Relaxed structures: HgTcF6

In HgTcF6, a fraction x of the Tc atoms was replaced by Mn. Every composition used one cell of 16 atoms with 2 of these sites, and the atoms and the lattice relaxed.

HgTcF6 (C2/m), relaxed in rev-vdW-DF2 (VASP):
{"group": "C2/m", "cell": {"a": 5.594, "b": 7.934, "c": 5.702, "beta": 102.25}, "sites": [["F", "4i", 0.2346, 0, 0.6505], ["F", "8j", 0.1686, 0.34, 0.7285], ["Hg", "2a", 0, 0, 0], ["Tc", "2d", 0, 0.5, 0.5]]}

HgMnF6 (C2/m), spin-polarized, relaxed in r2SCAN+D3(BJ) (VASP):
{"group": "C2/m", "cell": {"a": 5.516, "b": 7.655, "c": 4.769, "beta": 101.2}, "sites": [["F", "4i", 0.2257, 0, 0.654], ["F", "8j", 0.1473, 0.3382, 0.7558], ["Hg", "2a", 0, 0, 0], ["Mn", "2d", 0, 0.5, 0.5]]}

HgMnF6 (C2/m), spin-polarized, relaxed in rev-vdW-DF2 (VASP):
{"group": "C2/m", "cell": {"a": 5.499, "b": 7.839, "c": 4.898, "beta": 101.52}, "sites": [["F", "4i", 0.2288, 0, 0.6599], ["F", "8j", 0.154, 0.3407, 0.7489], ["Hg", "2a", 0, 0, 0], ["Mn", "2d", 0, 0.5, 0.5]]}
